Crystal record: Nb2PtAl3 (P3m1)

This crystal was modelled from Ti2AgAl3 (P3m1; itself made from Al by substitution) by replacing Ag by Pt, then replacing Ti by Nb.

How was it computed?
Structure relaxed by r2SCAN in our DFT code. Also run on that structure: RPA@r2SCAN (VASP). Relaxed separately: the machine-learned potential SevenNet-0 and BLYP (VASP).

Computing times, on virtual CPUs of a shared Intel Xeon server
Method | k-points | One run
r2SCAN (our DFT code) | 14×14×3 | 93 s on 1 CPU
BLYP (VASP) | 14×14×3 | not given
r2SCAN-L (VASP) | 14×14×3 | not given
r2SCAN+SOC (our DFT code) | 14×14×3 | 2.9 min on 1 CPU
RPA@r2SCAN (VASP) | n/a | not given
SevenNet-0 | n/a | under 1 s on 1 CPU
PBEsol+DMFT (w2dynamics) | 18×18×4 | not given
One run is the wall time to compute the 6-atom cell from scratch, at fixed geometry with those k-points, plus any analysis of its bands, orbitals and charges, which differs between methods. The RPA's time for a cell covers about twenty starts of its program, on the primitive cell and several k-meshes, which count as one run. DMFT's k-points and times are for primitive cells, which can have fewer atoms, and one run covers its bands and all the iterations of its loop.

A machine-learned potential finds that this structure, once disturbed, distorts and gains at least 122 meV per atom. The RPA's numerical error is about 5 meV per atom in a crystal with a clear gap and 15 in one without, or at times three times that, so it doesn't resolve smaller differences. The density of states is a broadened average over interpolated bands, and can be 20% or more from the value at the Fermi level itself.

Where are the atoms?
The crystal is trigonal (P3m1). Its primitive cell in POSCAR format:
Nb2PtAl3
1.0
2.8972 0 0
-1.4486 2.5091 0
0 0 13.58
Al Nb Pt
3 2 1
Direct
0 0 0.9857
0 0 0.5207
0.6667 0.3333 0.8187
0.3333 0.6667 0.1556
0.6667 0.3333 0.3473
0.3333 0.6667 0.672

What is known of its stability?
At 0 K, r2SCAN finds it unstable, with imaginary vibration at the zone centre (down to 54i cm⁻¹).

What does the calculation predict?
Formation energy (eV/atom): r2SCAN gives −0.272, RPA@r2SCAN gives −0.262, SevenNet-0 gives −0.385, BLYP gives −0.272
Volume per atom (Å³): r2SCAN gives 16.45, SevenNet-0 gives 16.94, BLYP gives 17.44
Density of states at E_F (states/eV per atom): r2SCAN gives 0.68, BLYP gives 0.78
Highest phonon at Γ (cm⁻¹): r2SCAN gives 357, SevenNet-0 gives 394

It has no band gap in r2SCAN. Dynamical mean-field theory (PBEsol+DMFT in w2dynamics; U = 3 eV and J = 0.48 eV on Nb d) describes the paramagnet at 600 K. Such results depend on U and J. The paramagnet is a Fermi liquid. It has a mass enhancement of 1.1 and no large unscreened d moment.